Computed properties of HfTiPd4O12 (C2/m)

HfTiPd4O12 was derived from ZrPd2O6 (P-31m) by replacing Zr by Ti, then replacing 50% of the Ti by Hf in an ordered pattern.

We optimised the atoms and lattice with plane-wave HSE06 in VASP, keeping the symmetry. We then ran G0W0@r2SCAN (VASP) on the result.

Computing times, on virtual CPUs of a shared Intel Xeon server
Method | k-points | One run
HSE06 (VASP) | 3×3×3 | 35 min on 16 CPUs
r2SCAN (VASP) | 4×4×4 | 5 min on 2 CPUs
SCAN (VASP) | 4×4×4 | 9.6 min on 2 CPUs
DD-RSH-CAM (VASP) | 3×3×3 | 29 min on 16 CPUs
G0W0@r2SCAN (VASP) | 3×3×3 | 52 min on 16 CPUs
evGW@r2SCAN (VASP) | 2×2×2 | 22 min on 16 CPUs
One run is the wall time to compute the 18-atom cell from scratch, at fixed geometry with those k-points, plus any analysis of its bands, orbitals and charges, which differs between methods. One run of DD-RSH-CAM (VASP) leaves out the run for its permittivity. Semilocal runs correct the energies, forces and stresses of HSE06 (VASP) for a coarse k-mesh, and a single run's time leaves them out.

The G0W0@r2SCAN k-mesh misses a band edge, which was reached by a step of 0.14 eV along the r2SCAN bands. The HSE06 k-mesh is coarse, which can put its gap about 0.05 eV off.

The crystal is monoclinic (C2/m). Its primitive cell in POSCAR format:
HfTiPd4O12
1.0
2.512 -4.3509 -0.0018
-5.0243 -0.0019 -4.3635
5.0257 -0.0007 -4.3653
O Hf Ti Pd
12 1 1 4
Direct
0.0021 0.7088 0.0509
0.9984 0.2119 0.5439
0.0016 0.2881 0.9561
0.9979 0.7912 0.4491
0.6567 0.8814 0.8814
0.6692 0.3763 0.3763
0.3433 0.6186 0.6186
0.3308 0.1237 0.1237
0.3304 0.5439 0.2119
0.3443 0.0509 0.7088
0.6557 0.4491 0.7912
0.6696 0.9561 0.2881
0 0.75 0.75
0 0.25 0.25
0.333 0.8352 0.1685
0.3337 0.3315 0.6648
0.667 0.6648 0.3315
0.6663 0.1685 0.8352

Property | Method and value
Band gap (eV) | HSE06 gives 2.37, G0W0@r2SCAN gives 1.99
Formation energy (eV/atom) | HSE06 gives −1.286
Volume per atom (Å³) | HSE06 gives 10.60

In HSE06 the gap is indirect; the conduction edge is mainly Pd d, Ti d and O p. evGW@r2SCAN tends to overestimate gaps. The self-consistent evGW@r2SCAN in the program VASP gives a band gap of 2.37 eV. Local-orbital LDA in the program SIESTA disagrees on the band gap, giving 0.84 eV. PBEsol in the program VASP disagrees on the band gap, giving 0.85 eV.

At 0 K, the machine-learned potential SevenNet-0 finds it unstable, with imaginary vibration at the zone centre (down to 176i cm⁻¹). Its HSE06 energy of mixing from TiPd2O6 and HfPd2O6 in the P-31m structure is +9 meV/atom.